Relaxed structures: TaNbC

In TaNbC, every C atom was replaced by N, Si or Ge. Each began in the structure of TaNbC, and the atoms and the lattice relaxed within its symmetry.

TaNbC (P3m1), relaxed in PBE (VASP):
{"group": "P3m1", "cell": {"a": 3.129, "c": 4.975}, "sites": [["C", "1a", 0, 0, 0.001], ["Nb", "1c", "2/3", "1/3", 0.7482], ["Ta", "1b", "1/3", "2/3", 0.2508]]}

TaNbC (P3m1), relaxed in LDA (Quantum ESPRESSO):
{"group": "P3m1", "cell": {"a": 3.084, "c": 4.904}, "sites": [["C", "1a", 0, 0, 0.0013], ["Nb", "1c", "2/3", "1/3", 0.7474], ["Ta", "1b", "1/3", "2/3", 0.2513]]}

TaNbC (P3m1), relaxed in SCAN (VASP):
{"group": "P3m1", "cell": {"a": 3.112, "c": 4.94}, "sites": [["C", "1a", 0, 0, 0.0025], ["Nb", "1c", "2/3", "1/3", 0.7466], ["Ta", "1b", "1/3", "2/3", 0.2509]]}

TaNbN (P3m1), relaxed in PBE (VASP):
{"group": "P3m1", "cell": {"a": 3.125, "c": 4.851}, "sites": [["N", "1a", 0, 0, 0.0016], ["Nb", "1c", "2/3", "1/3", 0.7485], ["Ta", "1b", "1/3", "2/3", 0.2499]]}

TaNbN (P3m1), relaxed in LDA (Quantum ESPRESSO):
{"group": "P3m1", "cell": {"a": 3.081, "c": 4.771}, "sites": [["N", "1a", 0, 0, 0.0018], ["Nb", "1c", "2/3", "1/3", 0.7492], ["Ta", "1b", "1/3", "2/3", 0.2491]]}

TaNbSi (P3m1), relaxed in LDA (Quantum ESPRESSO):
{"group": "P3m1", "cell": {"a": 3.294, "c": 5.368}, "sites": [["Nb", "1c", "2/3", "1/3", 0.6914], ["Si", "1a", 0, 0, 0.9992], ["Ta", "1b", "1/3", "2/3", 0.3094]]}

TaNbGe (P3m1), relaxed in LDA (Quantum ESPRESSO):
{"group": "P3m1", "cell": {"a": 3.287, "c": 5.561}, "sites": [["Ge", "1a", 0, 0, 0.9993], ["Nb", "1c", "2/3", "1/3", 0.681], ["Ta", "1b", "1/3", "2/3", 0.3197]]}

TaNbGe (P3m1), relaxed in SCAN (VASP):
{"group": "P3m1", "cell": {"a": 3.349, "c": 5.514}, "sites": [["Ge", "1a", 0, 0, 0.0003], ["Nb", "1c", "2/3", "1/3", 0.6833], ["Ta", "1b", "1/3", "2/3", 0.3164]]}

TaNbGe (P3m1), relaxed in PBEsol (CP2K):
{"group": "P3m1", "cell": {"a": 3.31, "c": 5.695}, "sites": [["Ge", "1a", 0, 0, 0.9992], ["Nb", "1c", "2/3", "1/3", 0.6776], ["Ta", "1b", "1/3", "2/3", 0.3232]]}

TaNbN (P3m1), held on the lattice of TaNbC, relaxed in PBE (VASP):
{"group": "P3m1", "cell": {"a": 3.129, "c": 4.975}, "sites": [["N", "1a", 0, 0, 0.002], ["Nb", "1c", "2/3", "1/3", 0.7485], ["Ta", "1b", "1/3", "2/3", 0.2495]]}

TaNbN (P3m1), held on the lattice of TaNbC, relaxed in LDA (Quantum ESPRESSO):
{"group": "P3m1", "cell": {"a": 3.084, "c": 4.905}, "sites": [["N", "1a", 0, 0, 0.002], ["Nb", "1c", "2/3", "1/3", 0.7497], ["Ta", "1b", "1/3", "2/3", 0.2483]]}
